Ta3Nb5 (P4/mmm)

The starting structure is a calculated one from the Alexandria database (agm005534683).

Method
Structure relaxed by r2SCAN in our DFT code. Relaxed separately: the hybrid HSE06 (our DFT code).

Computing times, on virtual CPUs of a shared AMD EPYC server
Method | k-points | One run
r2SCAN (our DFT code) | 11×11×3 | 37 s on 1 CPU
mBEEF (VASP) | 11×11×3 | not given
r2SCAN+D3(BJ)+SOC (our DFT code) | 11×11×3 | 50 s on 2 CPUs
HSE12s+SOC (our DFT code) | 9×9×3 | 1.9 min on 16 CPUs
HSE06 (our DFT code) | 9×9×3 | 31 s on 6 CPUs
One run is the wall time to compute the 8-atom cell from scratch, at fixed geometry with those k-points, plus any analysis of its bands, orbitals and charges, which differs between methods.

The resistivity is only the part that phonons cause in a perfect, ordered crystal, by the Boltzmann equation with harmonic phonons and no thermal expansion. In tests, half of 74 compounds measured 1.1 to 2 times r2SCAN's value, or 1.2 to 2.1 times PBEsol's, in part from their defects. A quarter measured more, carbides often several times as much, and a few about a third less than was computed. Spin-orbit coupling is left out, and can matter with Ta: in tests with Ta, W, Re, Ir and Pt, leaving it out put the resistivity 4 to 36% low. With a mean free path under about 3 nm a real metal's resistivity begins to saturate. That is left out, and may be why PBEsol puts titanium's and vanadium's about 25% high. Vanadium's is 60% high in r2SCAN, which makes its coupling too strong. The mean over directions is the inverse of the mean conductivity, and is near a polycrystal's value. HSE06 tends to make a metal's bands too wide and its moments too large, so a GGA is often nearer to measurement.

Properties
Property | Method and value
Formation energy (eV/atom) | r2SCAN gives 0.001, HSE06 gives −0.001
Volume per atom (Å³) | r2SCAN gives 18.04, HSE06 gives 17.89
Resistivity from phonons at 300 K (mean over directions), in μΩ cm | r2SCAN gives 20.8

It has no band gap in r2SCAN, and the states at the Fermi level are mainly Nb d and Ta d. It has none in HSE12s+SOC or HSE06 either.

Stability
At 0 K, r2SCAN finds no imaginary vibration in a supercell of 256 atoms.

Structure
The crystal is tetragonal (P4/mmm). Its primitive cell in extended XYZ format, in Å:
8
Lattice="3.3057 0 0 0 3.3057 0 0 0 13.2076" pbc="T T T"
Nb 0 0 6.604
Nb 0 0 3.291
Nb 0 0 9.917
Nb 1.653 1.653 1.661
Nb 1.653 1.653 11.546
Ta 0 0 0
Ta 1.653 1.653 4.957
Ta 1.653 1.653 8.251